Relaxed structures: Ta2WSnS8

In Ta2WSnS8, one S atom in 16 (site 4 of 8) was replaced by N, P or Se. All runs used one cell of 24 atoms, in which the atoms and the lattice relaxed.

Ta2WSnS8 (P1), relaxed in rVV10:
24
Lattice="0.0023 6.8102 -0.0052 1.0958 3.41 -5.8906 -12.5044 1.6983 0.0807" pbc="T T T"
S -3.496 5.104 -5.768
S -6.754 6.813 -5.811
S -3.495 8.509 -5.77
S -6.753 10.218 -5.814
S -0.361 5.107 -5.108
S -0.36 8.512 -5.111
Ta -1.974 3.405 -4.599
Ta -1.972 6.81 -4.601
Ta -8.601 6.81 -4.079
Ta -8.6 10.215 -4.082
S -4.284 3.408 -3.412
S -10.293 5.108 -3.363
S -4.282 6.813 -3.414
S -10.292 8.513 -3.366
S -7.281 5.107 -2.794
S -7.28 8.512 -2.796
S -1.186 3.411 -2.291
S -1.185 6.816 -2.294
Sn -3.143 1.708 -1.907
Sn -3.142 5.113 -1.909
W -9.155 5.106 -1.163
W -9.154 8.511 -1.165
S -10.822 3.403 -0.472
S -10.82 6.808 -0.474

N substituting for S (site 4 of 8) in Ta2WSnS8 (P1), 1 in 16, relaxed in rVV10:
24
Lattice="-0.0008 6.7629 -0.0002 0.9659 3.3815 -5.7724 -12.7805 1.6925 -0.2585" pbc="T T T"
N -2.999 8.454 -5.749
S -0.577 5.072 -4.978
Ta -2.17 3.247 -4.701
Ta -2.164 6.897 -4.698
S -0.302 8.454 -4.644
Ta -8.885 6.767 -4.239
Ta -8.892 10.143 -4.236
S -4.576 3.364 -3.552
S -4.575 6.782 -3.552
S -10.574 5.079 -3.524
S -10.579 8.449 -3.522
S -7.522 5.074 -3.005
S -7.524 8.455 -3.004
S -1.526 3.442 -2.207
S -1.525 6.702 -2.206
Sn -3.326 8.454 -2.154
Sn -3.556 5.072 -2.024
W -9.375 5.073 -1.378
W -9.372 8.456 -1.379
S -11.04 3.382 -0.689
S -11.041 6.765 -0.686
S -8.016 3.385 -0.185
S -8.021 6.762 -0.181
S -4.618 1.692 -0.108

P substituting for S (site 4 of 8) in Ta2WSnS8 (P1), 1 in 16, relaxed in rVV10:
24
Lattice="0.0084 6.8163 -0.0163 1.0654 3.4235 -5.8814 -12.6184 1.6878 -0.0217" pbc="T T T"
S -3.459 5.078 -5.779
P -3.585 8.488 -5.676
S -0.347 5.104 -5.076
S -0.315 8.512 -5.048
Ta -1.951 3.377 -4.568
Ta -1.943 6.825 -4.578
Ta -8.687 6.818 -4.184
Ta -8.683 10.226 -4.192
S -4.37 3.407 -3.511
S -10.377 5.114 -3.459
S -4.364 6.854 -3.529
S -10.375 8.522 -3.468
S -7.358 5.112 -2.906
S -7.357 8.52 -2.915
S -1.334 3.452 -2.213
S -1.337 6.811 -2.215
Sn -3.248 1.727 -1.993
Sn -3.402 5.133 -1.933
W -9.224 5.107 -1.27
W -9.222 8.516 -1.28
S -10.892 3.405 -0.574
S -10.887 6.812 -0.583
S -7.912 3.401 -0.038
S -7.907 6.81 -0.046

Se substituting for S (site 4 of 8) in Ta2WSnS8 (P1), 1 in 16, relaxed in rVV10:
24
Lattice="0.055 6.8272 -0.0877 1.1423 3.4991 -5.947 -12.5258 1.5969 0.0978" pbc="T T T"
S -6.721 6.857 -5.868
S -6.691 10.273 -5.913
S -3.469 5.013 -5.827
S -0.325 5.087 -5.184
S -0.326 8.494 -5.246
Ta -1.96 3.391 -4.651
Ta -1.936 6.784 -4.7
Ta -8.538 10.233 -4.178
Ta -8.567 6.82 -4.133
S -4.184 6.866 -3.466
S -4.203 3.443 -3.438
S -10.272 5.113 -3.401
S -10.245 8.529 -3.445
S -7.236 8.513 -2.866
S -7.265 5.1 -2.823
S -1.092 3.491 -2.374
S -1.077 6.91 -2.413
Sn -3.001 5.197 -1.956
Sn -3.072 1.792 -1.858
W -9.146 5.08 -1.192
W -9.118 8.493 -1.237
S -10.825 3.377 -0.479
S -10.797 6.792 -0.523
Se -4.734 4.931 -0.02
